Relaxed structures: HfZr2

In HfZr2, every Hf atom was replaced by Sc, Ti or Ta. Each began in the structure of HfZr2, and the atoms and the lattice relaxed within its symmetry.

HfZr2 (I4/mmm), relaxed in r2SCAN (our DFT code):
{"group": "I4/mmm", "cell": {"a": 3.191, "c": 13.558}, "sites": [["Hf", "2a", 0, 0, 0], ["Zr", "4e", 0, 0, 0.3358]]}

HfZr2 (I4/mmm), relaxed in PBEsol (our DFT code):
{"group": "I4/mmm", "cell": {"a": 3.146, "c": 13.358}, "sites": [["Hf", "2a", 0, 0, 0], ["Zr", "4e", 0, 0, 0.3353]]}

HfZr2 (I4/mmm), relaxed in vdW-DF2 (VASP):
{"group": "I4/mmm", "cell": {"a": 3.244, "c": 13.77}, "sites": [["Hf", "2a", 0, 0, 0], ["Zr", "4e", 0, 0, 0.3358]]}

HfZr2 (I4/mmm), relaxed in optB86b-vdW (VASP):
{"group": "I4/mmm", "cell": {"a": 3.161, "c": 13.43}, "sites": [["Hf", "2a", 0, 0, 0], ["Zr", "4e", 0, 0, 0.3355]]}

HfZr2 (I4/mmm), relaxed in r2SCAN+SOC (our DFT code):
{"group": "I4/mmm", "cell": {"a": 3.189, "c": 13.56}, "sites": [["Hf", "2a", 0, 0, 0], ["Zr", "4e", 0, 0, 0.3362]]}

ScZr2 (I4/mmm), relaxed in PBEsol (our DFT code):
{"group": "I4/mmm", "cell": {"a": 3.108, "c": 13.955}, "sites": [["Sc", "2a", 0, 0, 0], ["Zr", "4e", 0, 0, 0.3312]]}

ScZr2 (I4/mmm), relaxed in vdW-DF2 (VASP):
{"group": "I4/mmm", "cell": {"a": 3.21, "c": 14.226}, "sites": [["Sc", "2a", 0, 0, 0], ["Zr", "4e", 0, 0, 0.332]]}

ScZr2 (I4/mmm), relaxed in optB86b-vdW (VASP):
{"group": "I4/mmm", "cell": {"a": 3.123, "c": 14.024}, "sites": [["Sc", "2a", 0, 0, 0], ["Zr", "4e", 0, 0, 0.3314]]}

ScZr2 (I4/mmm), relaxed in r2SCAN+SOC (our DFT code):
{"group": "I4/mmm", "cell": {"a": 3.154, "c": 14.254}, "sites": [["Sc", "2a", 0, 0, 0], ["Zr", "4e", 0, 0, 0.3303]]}

TiZr2 (I4/mmm), relaxed in r2SCAN (our DFT code):
{"group": "I4/mmm", "cell": {"a": 3.023, "c": 14.141}, "sites": [["Ti", "2a", 0, 0, 0], ["Zr", "4e", 0, 0, 0.3494]]}

TiZr2 (I4/mmm), relaxed in PBEsol (our DFT code) (doubtful: it relaxed to a cell whose proportions differ from the given one's by over 8%):
{"group": "I4/mmm", "cell": {"a": 3.051, "c": 13.167}, "sites": [["Ti", "2a", 0, 0, 0], ["Zr", "4e", 0, 0, 0.342]]}

TiZr2 (I4/mmm), relaxed in vdW-DF2 (VASP):
{"group": "I4/mmm", "cell": {"a": 3.093, "c": 14.114}, "sites": [["Ti", "2a", 0, 0, 0], ["Zr", "4e", 0, 0, 0.348]]}

TiZr2 (I4/mmm), relaxed in optB86b-vdW (VASP):
{"group": "I4/mmm", "cell": {"a": 3.009, "c": 13.847}, "sites": [["Ti", "2a", 0, 0, 0], ["Zr", "4e", 0, 0, 0.3473]]}

TiZr2 (I4/mmm), relaxed in r2SCAN+SOC (our DFT code):
{"group": "I4/mmm", "cell": {"a": 3.022, "c": 14.145}, "sites": [["Ti", "2a", 0, 0, 0], ["Zr", "4e", 0, 0, 0.3494]]}

TaZr2 (I4/mmm), unstable to distortion according to a learned potential, relaxed in r2SCAN (our DFT code):
{"group": "I4/mmm", "cell": {"a": 3.012, "c": 14.481}, "sites": [["Ta", "2a", 0, 0, 0], ["Zr", "4e", 0, 0, 0.348]]}

TaZr2 (I4/mmm), unstable to distortion according to a learned potential, relaxed in PBEsol (our DFT code):
{"group": "I4/mmm", "cell": {"a": 2.908, "c": 14.661}, "sites": [["Ta", "2a", 0, 0, 0], ["Zr", "4e", 0, 0, 0.3429]]}

TaZr2 (I4/mmm), unstable to distortion according to a learned potential, relaxed in vdW-DF2 (VASP):
{"group": "I4/mmm", "cell": {"a": 3.081, "c": 14.523}, "sites": [["Ta", "2a", 0, 0, 0], ["Zr", "4e", 0, 0, 0.345]]}

TaZr2 (I4/mmm), unstable to distortion according to a learned potential, relaxed in optB86b-vdW (VASP):
{"group": "I4/mmm", "cell": {"a": 2.946, "c": 14.576}, "sites": [["Ta", "2a", 0, 0, 0], ["Zr", "4e", 0, 0, 0.3431]]}

TaZr2 (I4/mmm), unstable to distortion according to a learned potential, relaxed in r2SCAN+SOC (our DFT code):
{"group": "I4/mmm", "cell": {"a": 3.022, "c": 14.422}, "sites": [["Ta", "2a", 0, 0, 0], ["Zr", "4e", 0, 0, 0.3487]]}

TiZr2 (I4/mmm), held on the lattice of HfZr2, relaxed in r2SCAN (our DFT code):
{"group": "I4/mmm", "cell": {"a": 3.191, "c": 13.559}, "sites": [["Ti", "2a", 0, 0, 0], ["Zr", "4e", 0, 0, 0.3441]]}

TiZr2 (I4/mmm), held on the lattice of HfZr2, relaxed in PBEsol (our DFT code):
{"group": "I4/mmm", "cell": {"a": 3.146, "c": 13.358}, "sites": [["Ti", "2a", 0, 0, 0], ["Zr", "4e", 0, 0, 0.3426]]}

TiZr2 (I4/mmm), held on the lattice of HfZr2, relaxed in vdW-DF2 (VASP):
{"group": "I4/mmm", "cell": {"a": 3.244, "c": 13.77}, "sites": [["Ti", "2a", 0, 0, 0], ["Zr", "4e", 0, 0, 0.3454]]}

TiZr2 (I4/mmm), held on the lattice of HfZr2, relaxed in optB86b-vdW (VASP):
{"group": "I4/mmm", "cell": {"a": 3.161, "c": 13.43}, "sites": [["Ti", "2a", 0, 0, 0], ["Zr", "4e", 0, 0, 0.3431]]}

TiZr2 (I4/mmm), held on the lattice of HfZr2, relaxed in r2SCAN+SOC (our DFT code):
{"group": "I4/mmm", "cell": {"a": 3.189, "c": 13.56}, "sites": [["Ti", "2a", 0, 0, 0], ["Zr", "4e", 0, 0, 0.3444]]}
